Orthorhombic Zr2Ti2Pd3PtSi4 from first principles

Zr2Ti2Pd3PtSi4 was built from ZrTiPt2Si2 (P-4m2; itself made from TiPtSi by substitution) by replacing 75% of the Pt by Pd in an ordered pattern.

Method
We optimised the atoms and lattice with plane-wave HSE06, keeping the symmetry. For comparison we relaxed it with r2SCAN, the machine-learned potential PET-OMat-S and r2SCAN+D3(BJ).

Computing times, on virtual CPUs of a shared AMD EPYC server
Method | k-points | One run
HSE06 | 4×4×4 | 2 min on 2 CPUs
r2SCAN | 5×5×5 | 1.8 min on 1 CPU
r2SCAN+D3(BJ) | 5×5×5 | 85 s on 1 CPU
PET-OMat-S | n/a | 1.1 s on 1 CPU
One run is the wall time to compute the 12-atom cell from scratch, at fixed geometry with those k-points, plus any analysis of its bands, orbitals and charges, which differs between methods. Semilocal runs correct the energies, forces and stresses of HSE06 for a coarse k-mesh, and a single run's time leaves them out.

Spin-orbit coupling is left out of the properties listed below, though the crystal holds Pt.

Properties
Property | HSE06 | r2SCAN | PET-OMat-S | r2SCAN+D3(BJ)
Band gap (eV) | 1.11 | 0.89 | n/a | 0.90
Formation energy (eV/atom) | −0.917 | −0.842 | −0.761 | −0.839
Volume per atom (Å³) | 17.57 | 17.74 | 17.94 | 17.49
Bulk modulus (GPa) | n/a | n/a | 139 | n/a
Harmonic-mean electron mass (m_e) | n/a | 0.971 | n/a | 0.969
Harmonic-mean hole mass (m_e) | n/a | 0.66 | n/a | 0.67

In HSE06 the gap is indirect.

Stability
At 0 K, HSE06 finds no imaginary vibration at the zone centre.

Structure
data_Zr2Ti2Pd3PtSi4
_symmetry_space_group_name_H-M 'Fmm2'
_symmetry_Int_Tables_number 42
_cell_length_a 8.408
_cell_length_b 8.42
_cell_length_c 11.91
_cell_angle_alpha 90
_cell_angle_beta 90
_cell_angle_gamma 90
loop_
_atom_site_label
_atom_site_fract_x
_atom_site_fract_y
_atom_site_fract_z
Si1 0 0.2507 0.2503
Si2 0.2516 0 0.4996
Ti1 0.2492 0 0.2493
Zr1 0 0.2527 0.0008
Pd1 0.25 0.25 0.1313
Pd2 0 0 0.3683
Pt1 0 0 0.869